Crystal record: Co2PdAl3 (P4/mmm)

Co2PdAl3 was built from Co2PtAl3 (P4/mmm) by replacing Pt by Ir, then replacing Ir by Ru, then replacing Ru by Pd.

How was it computed?
We optimised the atoms and lattice with plane-wave r2SCAN in our DFT code, keeping the symmetry. We then ran AM05+SOC (VASP) on the result. For comparison we relaxed it with the hybrid HSE06 (our DFT code) and PBEsol (our DFT code).

Computing times, on virtual CPUs of a shared AMD EPYC server
Method | k-points | One run
r2SCAN (our DFT code) | 13×13×4 | 31 s on 1 CPU
r2SCAN (VASP) | 13×13×4 | not given
PBEsol (our DFT code) | 13×13×4 | 24 s on 1 CPU
AM05+SOC (VASP) | 13×13×4 | not given
r2SCAN+rVV10 (VASP) | 13×13×4 | not given
mBEEF (VASP) | 13×13×4 | not given
HSE06 (our DFT code) | 11×11×3 | 38 s on 2 CPUs
RPA@PBEsol (VASP) | n/a | not given
One run is the wall time to compute the 6-atom cell from scratch, at fixed geometry with those k-points, plus any analysis of its bands, orbitals and charges, which differs between methods. The RPA's time for a cell covers about twenty starts of its program, on the primitive cell and several k-meshes, which count as one run.

The properties listed below are for a state with no moment on Co. HSE06 tends to make a metal's bands too wide and its moments too large, so a GGA is often nearer to measurement. The density of states is a broadened average over interpolated bands, and can be 20% or more from the value at the Fermi level itself.

Where are the atoms?
The crystal is tetragonal, P4/mmm (No. 123), with a = 2.807 Å, c = 9.340 Å. Its sites are Al 1d (1/2, 1/2, 1/2), 2h (1/2, 1/2, 0.190); Co 2g (0, 0, 0.344); Pd 1a (0, 0, 0).

What does the calculation predict?
Formation energy (eV/atom): r2SCAN gives −0.636, HSE06 gives −0.623, PBEsol gives −0.693
Volume per atom (Å³): r2SCAN gives 12.27, HSE06 gives 12.16, PBEsol gives 12.21
Bulk modulus (GPa): HSE06 gives 188, PBEsol gives 185
Density of states at E_F (states/eV per atom): r2SCAN gives 0.29, HSE06 gives 0.15, PBEsol gives 0.37, AM05+SOC gives 0.38
Shear modulus (GPa): HSE06 gives 113, PBEsol gives 96
Debye temperature from elasticity (K): HSE06 gives 581, PBEsol gives 537
Highest phonon at Γ (cm⁻¹): r2SCAN gives 397, HSE06 gives 418, PBEsol gives 387

It has no band gap in r2SCAN. It has none in HSE06 either.

What is known of its stability?
At 0 K, r2SCAN finds no imaginary vibration at the zone centre. The RPA's numerical error is about 5 meV per atom in a crystal with a clear gap and 15 in one without, or at times three times that, so it doesn't resolve smaller differences. Its formation energies count from magnetic elements whose own energies can be 0.1 to 0.2 eV per atom off. In RPA@PBEsol (VASP), at the r2SCAN geometry and so with some strain energy, this crystal's formation energy from the elements is −0.616 eV/atom.